Relaxed structures: ScIn2GaN4

Biaxial strain was applied to ScIn2GaN4 in the (0001) plane. Positive strain is tensile. The atoms and the rest of the lattice relaxed, so that the only stress is the imposed one.

ScIn2GaN4 (P3m1), -2.4% biaxial strain in the (0001) plane, relaxed in PBE (VASP):
{"group": "P3m1", "cell": {"a": 3.393, "c": 11.396}, "sites": [["Ga", "1a", 0, 0, 0.7542], ["In", "1b", "1/3", "2/3", 0.5089], ["In", "1b", "1/3", "2/3", 0.9971], ["N", "1a", 0, 0, 0.4339], ["N", "1a", 0, 0, 0.9251], ["N", "1b", "1/3", "2/3", 0.1884], ["N", "1b", "1/3", "2/3", 0.702], ["Sc", "1a", 0, 0, 0.2496]]}

ScIn2GaN4 (P3m1), -1.2% biaxial strain in the (0001) plane, relaxed in PBE (VASP):
{"group": "P3m1", "cell": {"a": 3.435, "c": 11.299}, "sites": [["Ga", "1a", 0, 0, 0.7537], ["In", "1b", "1/3", "2/3", 0.5073], ["In", "1b", "1/3", "2/3", 0.9963], ["N", "1a", 0, 0, 0.4346], ["N", "1a", 0, 0, 0.9264], ["N", "1b", "1/3", "2/3", 0.1898], ["N", "1b", "1/3", "2/3", 0.7025], ["Sc", "1a", 0, 0, 0.2485]]}

ScIn2GaN4 (P3m1), +1.2% biaxial strain in the (0001) plane, relaxed in PBE (VASP):
{"group": "P3m1", "cell": {"a": 3.518, "c": 11.095}, "sites": [["Ga", "1a", 0, 0, 0.7529], ["In", "1b", "1/3", "2/3", 0.5042], ["In", "1b", "1/3", "2/3", 0.9947], ["N", "1a", 0, 0, 0.4359], ["N", "1a", 0, 0, 0.9293], ["N", "1b", "1/3", "2/3", 0.1925], ["N", "1b", "1/3", "2/3", 0.7036], ["Sc", "1a", 0, 0, 0.2462]]}

ScIn2GaN4 (P3m1), +2.4% biaxial strain in the (0001) plane, relaxed in PBE (VASP):
{"group": "P3m1", "cell": {"a": 3.56, "c": 10.988}, "sites": [["Ga", "1a", 0, 0, 0.7524], ["In", "1b", "1/3", "2/3", 0.5025], ["In", "1b", "1/3", "2/3", 0.9938], ["N", "1a", 0, 0, 0.4366], ["N", "1a", 0, 0, 0.9308], ["N", "1b", "1/3", "2/3", 0.1939], ["N", "1b", "1/3", "2/3", 0.7041], ["Sc", "1a", 0, 0, 0.2451]]}

ScIn2GaN4 (P3m1), +2.4% biaxial strain in the (0001) plane, other dimensions held, relaxed in PBE (VASP):
{"group": "P3m1", "cell": {"a": 3.56, "c": 11.2}, "sites": [["Ga", "1a", 0, 0, 0.7534], ["In", "1b", "1/3", "2/3", 0.5038], ["In", "1b", "1/3", "2/3", 0.9946], ["N", "1a", 0, 0, 0.4356], ["N", "1a", 0, 0, 0.9296], ["N", "1b", "1/3", "2/3", 0.1927], ["N", "1b", "1/3", "2/3", 0.7033], ["Sc", "1a", 0, 0, 0.2461]]}
